Relaxed structures from a DFT study of Br on O's site in MgO (Fm-3m)

They can include metastable forms, forms that only their symmetry keeps from distorting, and reference structures, such as a clean host or a free molecule. Many lattices were held, and may come from another functional.

A supercell with the defect (1 Br, 32 Mg and 31 O atoms, charge +1), relaxed in r2SCAN:
64
Lattice="0 8.3859 0 -8.3859 0 0 0 0 8.3859" pbc="T T T"
O -2.098 0.004 0.002
O -2.098 4.192 0.002
O -8.385 6.291 0.002
O -4.197 6.291 0.002
Br -6.291 2.098 2.096
Mg -3.966 2.098 2.096
O -2.098 2.098 2.097
Mg -0.23 2.098 2.096
O -4.182 4.207 2.097
Mg -2.098 4.24 2.097
O -0.014 4.207 2.097
Mg -6.291 4.423 2.097
O -6.291 6.291 2.097
Mg -4.149 6.291 2.096
O -2.098 6.291 2.096
Mg -0.047 6.291 2.096
Mg -6.291 8.159 2.096
Mg -2.098 8.342 2.097
O -4.182 8.375 2.096
O -0.014 8.375 2.096
O -2.098 0.004 4.191
O -4.182 2.098 4.206
Mg -2.098 2.098 4.239
O -0.014 2.098 4.206
O -6.291 4.207 4.206
Mg -4.19 4.199 4.198
O -2.098 4.192 4.191
Mg -0.006 4.199 4.198
O -8.385 6.291 4.191
Mg -6.291 6.291 4.239
O -4.197 6.291 4.191
Mg -2.098 6.291 4.206
O -6.291 8.375 4.206
Mg -4.19 8.383 4.197
Mg -0.006 8.383 4.197
Mg -6.291 2.098 4.422
O -8.385 0.004 6.289
O -4.197 0.004 6.289
O -6.291 2.098 6.289
Mg -4.149 2.098 6.289
O -2.098 2.098 6.289
Mg -0.047 2.098 6.289
O -8.385 4.192 6.289
Mg -6.291 4.24 6.289
O -4.197 4.192 6.289
Mg -2.098 4.207 6.29
O -6.291 6.291 6.289
Mg -4.181 6.291 6.289
O -2.098 6.291 6.289
Mg -0.014 6.291 6.289
Mg -6.291 8.341 6.289
Mg -2.098 8.375 6.289
Mg -6.291 2.098 8.157
Mg -2.098 2.098 8.34
Mg -6.291 6.291 8.34
O -4.182 2.098 8.373
O -0.014 2.098 8.373
O -6.291 4.207 8.373
Mg -4.19 4.199 8.382
Mg -0.006 4.199 8.382
Mg -2.098 6.291 8.373
O -6.291 8.375 8.373
Mg -4.19 8.383 8.381
Mg -0.006 8.383 8.381

A supercell with the defect (1 Br, 108 Mg and 107 O atoms, charge +1), relaxed in r2SCAN:
216
Lattice="0 12.5789 0 -12.5789 0 0 0 0 12.5789" pbc="T T T"
O -6.286 0 0
O -2.101 0 0
O -6.286 4.193 0
O -2.101 4.193 0
O -8.386 6.294 0
O 0 6.293 0
O -8.387 10.479 0
O 0 10.479 0
Br -10.483 2.097 2.096
Mg -8.122 2.097 2.096
O -6.213 2.097 2.096
Mg -4.193 2.097 2.097
O -2.173 2.097 2.097
Mg -0.264 2.097 2.096
O -8.367 4.213 2.097
Mg -6.257 4.23 2.097
O -4.193 4.206 2.097
Mg -2.129 4.229 2.097
O -0.02 4.212 2.097
Mg -10.483 4.457 2.097
Mg -8.35 6.322 2.097
O -6.279 6.3 2.097
Mg -4.193 6.303 2.097
O -2.107 6.3 2.097
Mg -0.037 6.322 2.097
O -10.483 6.366 2.097
Mg -10.483 8.386 2.096
O -8.373 8.386 2.096
Mg -6.276 8.386 2.096
O -4.193 8.386 2.096
Mg -2.11 8.386 2.096
O -0.014 8.386 2.096
O -10.483 10.406 2.096
Mg -8.35 10.45 2.096
Mg -0.036 10.45 2.096
O -6.28 10.472 2.096
Mg -4.193 10.469 2.096
O -2.107 10.472 2.096
Mg -10.483 12.315 2.096
Mg -6.257 12.543 2.096
Mg -2.129 12.543 2.096
O -8.367 12.56 2.096
O -4.193 12.566 2.096
O -0.02 12.56 2.096
O -6.286 0.001 4.193
O -2.101 0.001 4.193
O -8.367 2.097 4.212
Mg -6.257 2.097 4.229
O -4.193 2.097 4.206
Mg -2.129 2.097 4.229
O -0.02 2.097 4.212
O -10.483 4.213 4.212
Mg -8.379 4.201 4.201
O -6.286 4.194 4.193
Mg -4.193 4.201 4.2
O -2.101 4.193 4.193
Mg -0.008 4.201 4.201
Mg -10.483 6.323 4.229
O -8.386 6.294 4.193
Mg -6.284 6.296 4.201
O -4.193 6.292 4.196
Mg -2.103 6.296 4.201
O 0 6.294 4.193
O -10.483 8.386 4.206
Mg -8.379 8.387 4.2
O -6.288 8.387 4.196
Mg -4.193 8.387 4.199
O -2.099 8.386 4.196
Mg -0.008 8.386 4.2
Mg -10.483 10.45 4.229
O -8.387 10.479 4.193
Mg -6.284 10.477 4.201
O -4.193 10.481 4.195
Mg -2.103 10.477 4.201
O 0 10.479 4.193
O -10.483 12.56 4.212
Mg -8.379 12.572 4.2
Mg -4.193 12.572 4.2
Mg -0.008 12.572 4.2
Mg -10.483 2.097 4.457
O -8.387 0.001 6.293
O 0 0.001 6.293
Mg -8.35 2.097 6.322
O -6.279 2.097 6.3
Mg -4.193 2.097 6.303
O -2.107 2.097 6.3
Mg -0.036 2.097 6.322
Mg -10.483 4.23 6.322
O -8.386 4.193 6.293
Mg -6.284 4.202 6.296
O -4.193 4.196 6.292
Mg -2.103 4.202 6.296
O 0 4.193 6.293
O -10.483 6.3 6.3
Mg -8.378 6.296 6.296
O -6.289 6.291 6.29
Mg -4.193 6.294 6.293
O -2.098 6.291 6.29
Mg -0.009 6.296 6.296
Mg -10.483 8.387 6.303
O -8.384 8.387 6.292
Mg -6.286 8.387 6.293
O -4.193 8.386 6.291
Mg -2.101 8.386 6.293
O -0.003 8.386 6.292
O -10.483 10.472 6.3
Mg -8.378 10.477 6.295
O -6.289 10.482 6.29
Mg -4.193 10.479 6.293
O -2.098 10.482 6.29
Mg -0.009 10.477 6.295
Mg -10.483 12.543 6.322
Mg -6.284 12.571 6.295
O -4.193 12.577 6.292
Mg -2.103 12.571 6.295
O -10.483 2.097 6.366
Mg -10.483 2.097 8.386
O -8.373 2.097 8.386
Mg -6.276 2.097 8.386
O -4.193 2.097 8.386
Mg -2.11 2.097 8.386
O -0.013 2.097 8.386
O -10.483 4.206 8.386
Mg -8.379 4.201 8.386
O -6.288 4.196 8.386
Mg -4.193 4.199 8.386
O -2.099 4.196 8.386
Mg -0.008 4.201 8.386
Mg -10.483 6.303 8.386
O -8.384 6.292 8.386
Mg -6.286 6.294 8.386
O -4.193 6.292 8.386
Mg -2.101 6.294 8.386
O -0.003 6.292 8.386
O -10.483 8.386 8.386
Mg -8.38 8.386 8.386
O -6.288 8.386 8.386
Mg -4.193 8.386 8.386
O -2.099 8.386 8.386
Mg -0.006 8.386 8.386
Mg -10.483 10.469 8.386
O -8.384 10.481 8.386
Mg -6.286 10.479 8.386
O -4.193 10.481 8.386
Mg -2.101 10.479 8.386
O -0.003 10.481 8.386
O -10.483 12.566 8.386
Mg -8.379 12.572 8.386
O -6.288 12.577 8.386
Mg -4.193 12.573 8.386
O -2.099 12.577 8.386
Mg -0.008 12.572 8.386
O -10.483 2.097 10.406
Mg -8.35 2.097 10.45
Mg -0.036 2.097 10.45
Mg -10.483 4.229 10.45
Mg -10.483 12.543 10.45
O -8.387 0 10.479
O 0 0 10.478
O -6.279 2.097 10.472
Mg -4.193 2.097 10.469
O -2.107 2.097 10.472
O -8.386 4.193 10.479
Mg -6.284 4.202 10.476
O -4.193 4.196 10.48
Mg -2.103 4.201 10.476
O 0 4.193 10.479
O -10.483 6.3 10.472
Mg -8.378 6.296 10.477
O -6.289 6.291 10.482
Mg -4.193 6.294 10.479
O -2.098 6.29 10.482
Mg -0.009 6.296 10.476
Mg -10.483 8.386 10.469
O -8.384 8.386 10.48
Mg -6.286 8.386 10.479
O -4.193 8.386 10.481
Mg -2.101 8.386 10.478
O -0.003 8.386 10.48
O -10.483 10.472 10.472
Mg -8.378 10.477 10.476
O -6.289 10.482 10.481
Mg -4.194 10.479 10.478
O -2.098 10.482 10.481
Mg -0.009 10.476 10.476
Mg -6.284 12.571 10.476
O -4.193 12.576 10.48
Mg -2.103 12.571 10.476
Mg -10.483 2.097 12.315
Mg -6.257 2.097 12.543
Mg -2.129 2.097 12.543
Mg -10.483 6.322 12.543
Mg -10.483 10.45 12.542
O -8.367 2.097 12.56
O -4.193 2.097 12.566
O -0.02 2.097 12.56
O -10.483 4.213 12.56
Mg -8.379 4.201 12.572
Mg -4.193 4.201 12.572
Mg -0.008 4.201 12.571
Mg -6.284 6.296 12.571
O -4.193 6.292 12.576
Mg -2.103 6.296 12.571
O -10.483 8.386 12.566
Mg -8.379 8.386 12.572
O -6.288 8.386 12.576
Mg -4.193 8.386 12.573
O -2.099 8.386 12.576
Mg -0.008 8.386 12.571
Mg -6.284 10.477 12.57
O -4.193 10.48 12.576
Mg -2.103 10.476 12.57
O -10.483 12.56 12.559
Mg -8.379 12.572 12.571
Mg -4.193 12.572 12.571
Mg -0.008 12.571 12.571

A supercell with the defect (1 Br, 32 Mg and 31 O atoms, charge +1), relaxed in HSE06 with r2SCAN's correction to the forces for the k-mesh:
64
Lattice="0 8.3936 0 -8.3936 0 0 0 0 8.3936" pbc="T T T"
O -2.1 0.004 0.002
O -2.1 4.196 0.002
O -8.393 6.297 0.002
O -4.201 6.297 0.002
Br -6.297 2.1 2.098
Mg -3.967 2.1 2.098
O -2.1 2.1 2.098
Mg -0.232 2.1 2.098
O -4.186 4.21 2.098
Mg -2.1 4.245 2.098
O -0.014 4.21 2.098
Mg -6.297 4.429 2.098
O -6.297 6.297 2.098
Mg -4.151 6.297 2.098
O -2.1 6.297 2.098
Mg -0.049 6.297 2.098
Mg -6.297 8.164 2.099
Mg -2.1 8.347 2.098
O -4.186 8.383 2.098
O -0.014 8.383 2.098
O -2.1 0.004 4.194
O -4.186 2.1 4.209
Mg -2.1 2.1 4.244
O -0.014 2.1 4.209
O -6.297 4.21 4.209
Mg -4.195 4.202 4.2
O -2.1 4.196 4.194
Mg -0.005 4.202 4.2
O -8.393 6.297 4.194
Mg -6.297 6.297 4.244
O -4.201 6.297 4.194
Mg -2.1 6.297 4.21
O -6.297 8.383 4.209
Mg -4.195 8.391 4.2
Mg -0.005 8.391 4.2
Mg -6.297 2.1 4.428
O -8.393 0.004 6.295
O -4.201 0.004 6.295
O -6.297 2.1 6.295
Mg -4.151 2.1 6.295
O -2.1 2.1 6.295
Mg -0.049 2.1 6.295
O -8.393 4.196 6.295
Mg -6.297 4.245 6.295
O -4.201 4.196 6.295
Mg -2.1 4.212 6.295
O -6.297 6.296 6.295
Mg -4.185 6.297 6.295
O -2.1 6.297 6.295
Mg -0.015 6.297 6.295
Mg -6.297 8.347 6.295
Mg -2.1 8.382 6.295
Mg -6.297 2.1 8.163
Mg -2.1 2.1 8.346
Mg -6.297 6.297 8.346
O -4.186 2.1 8.381
O -0.014 2.1 8.381
O -6.297 4.21 8.381
Mg -4.195 4.202 8.39
Mg -0.005 4.202 8.39
Mg -2.1 6.297 8.38
O -6.297 8.383 8.381
Mg -4.195 8.391 8.39
Mg -0.005 8.391 8.39

A supercell with the defect (1 Br, 32 Mg and 31 O atoms, charge +1), relaxed in PBEsol with r2SCAN's correction to the forces for the k-mesh:
64
Lattice="0 8.4158 0 -8.4158 0 0 0 0 8.4158" pbc="T T T"
O -2.105 0.004 0.003
O -2.105 4.207 0.003
O -8.414 6.313 0.003
O -4.212 6.313 0.003
Br -6.313 2.106 2.104
Mg -3.979 2.105 2.104
O -2.105 2.105 2.104
Mg -0.232 2.105 2.104
O -4.199 4.22 2.104
O -0.012 4.22 2.104
Mg -2.105 4.256 2.104
Mg -6.313 4.44 2.104
O -6.313 6.313 2.104
Mg -4.163 6.313 2.104
O -2.105 6.313 2.104
Mg -0.048 6.313 2.104
Mg -6.313 8.187 2.104
O -4.199 8.407 2.104
Mg -2.105 8.371 2.104
O -0.012 8.407 2.104
O -2.105 0.004 4.205
O -4.199 2.105 4.219
O -0.012 2.105 4.218
O -6.313 4.22 4.219
Mg -4.206 4.212 4.211
O -2.105 4.207 4.205
Mg -0.004 4.212 4.211
O -8.414 6.313 4.205
O -4.212 6.313 4.205
Mg -2.105 6.313 4.221
O -6.313 8.407 4.219
Mg -4.206 8.414 4.211
Mg -0.005 8.414 4.211
Mg -2.105 2.105 4.254
Mg -6.313 6.313 4.254
Mg -6.313 2.105 4.438
O -8.414 0.004 6.312
O -4.212 0.004 6.312
O -6.313 2.105 6.312
Mg -4.163 2.105 6.312
O -2.105 2.105 6.312
Mg -0.048 2.105 6.312
O -8.414 4.206 6.312
O -4.212 4.207 6.312
Mg -2.105 4.222 6.312
Mg -6.313 4.256 6.312
O -6.313 6.313 6.312
Mg -4.196 6.313 6.312
O -2.105 6.313 6.312
Mg -0.014 6.313 6.312
Mg -6.313 8.371 6.312
Mg -2.105 8.404 6.312
Mg -6.313 2.105 8.186
O -4.199 2.105 8.405
Mg -2.105 2.105 8.369
O -0.012 2.105 8.405
O -6.313 4.22 8.405
Mg -4.206 4.212 8.413
Mg -0.004 4.212 8.413
Mg -6.313 6.313 8.369
Mg -2.105 6.313 8.403
O -6.313 8.407 8.405
Mg -4.206 8.414 8.413
Mg -0.004 8.414 8.413
